Relaxed structures: Pt2B

In Pt2B, one Pt atom in 16 was replaced by Fe or Ir. All runs used one cell of 24 atoms, in which the atoms and the lattice relaxed.

Fe substituting for Pt in Pt2B (P63/mmc), 1 in 16, spin-polarized, relaxed in r2SCAN:
{"group": "P3m1", "cell": {"a": 5.866, "c": 10.24}, "sites": [["B", "1a", 0, 0, 0.2504], ["B", "1c", "2/3", "1/3", 0.7515], ["B", "3d", 0.1692, 0.3383, 0.7502], ["B", "3d", 0.501, 0.0021, 0.2507], ["Fe", "1a", 0, 0, 0.6065], ["Pt", "1a", 0, 0, 0.8672], ["Pt", "1c", "2/3", "1/3", 0.1172], ["Pt", "1c", "2/3", "1/3", 0.3851], ["Pt", "3d", 0.1667, 0.3333, 0.3869], ["Pt", "3d", 0.1667, 0.3334, 0.1169], ["Pt", "3d", 0.5003, 0.0006, 0.8864], ["Pt", "3d", 0.5004, 0.0007, 0.6163]]}

Fe substituting for Pt in Pt2B (P63/mmc), 1 in 16, spin-polarized, relaxed in PBEsol:
{"group": "P3m1", "cell": {"a": 5.78, "c": 10.288}, "sites": [["B", "1a", 0, 0, 0.2512], ["B", "1c", "2/3", "1/3", 0.7508], ["B", "3d", 0.1649, 0.3298, 0.7475], ["B", "3d", 0.5002, 0.0005, 0.2509], ["Fe", "1a", 0, 0, 0.6119], ["Pt", "1a", 0, 0, 0.8757], ["Pt", "1c", "2/3", "1/3", 0.1157], ["Pt", "1c", "2/3", "1/3", 0.385], ["Pt", "3d", 0.0006, 0.5003, 0.8856], ["Pt", "3d", 0.1659, 0.3319, 0.3885], ["Pt", "3d", 0.1664, 0.3328, 0.1159], ["Pt", "3d", 0.5002, 0.0004, 0.6149]]}

Ir substituting for Pt in Pt2B (P63/mmc), 1 in 16, relaxed in r2SCAN:
{"group": "P3m1", "cell": {"a": 5.825, "c": 10.383}, "sites": [["B", "1a", 0, 0, 0.2499], ["B", "1c", "2/3", "1/3", 0.7487], ["B", "3d", 0.0006, 0.5003, 0.2501], ["B", "3d", 0.1636, 0.3272, 0.749], ["Ir", "1a", 0, 0, 0.6177], ["Pt", "1a", 0, 0, 0.8878], ["Pt", "1c", "2/3", "1/3", 0.1155], ["Pt", "1c", "2/3", "1/3", 0.3823], ["Pt", "3d", 0.0004, 0.5002, 0.8836], ["Pt", "3d", 0.1659, 0.3318, 0.3849], ["Pt", "3d", 0.1666, 0.3332, 0.117], ["Pt", "3d", 0.5005, 0.001, 0.6148]]}

Ir substituting for Pt in Pt2B (P63/mmc), 1 in 16, relaxed in PBEsol:
{"group": "P3m1", "cell": {"a": 5.768, "c": 10.394}, "sites": [["B", "1a", 0, 0, 0.2498], ["B", "1c", "2/3", "1/3", 0.7491], ["B", "3d", 0.0006, 0.5003, 0.2502], ["B", "3d", 0.1637, 0.3273, 0.7489], ["Ir", "1a", 0, 0, 0.6166], ["Pt", "1a", 0, 0, 0.8879], ["Pt", "1c", "2/3", "1/3", 0.115], ["Pt", "1c", "2/3", "1/3", 0.3837], ["Pt", "3d", 0.0005, 0.5002, 0.8845], ["Pt", "3d", 0.1659, 0.3317, 0.3856], ["Pt", "3d", 0.1667, 0.3333, 0.1159], ["Pt", "3d", 0.5004, 0.0008, 0.6142]]}
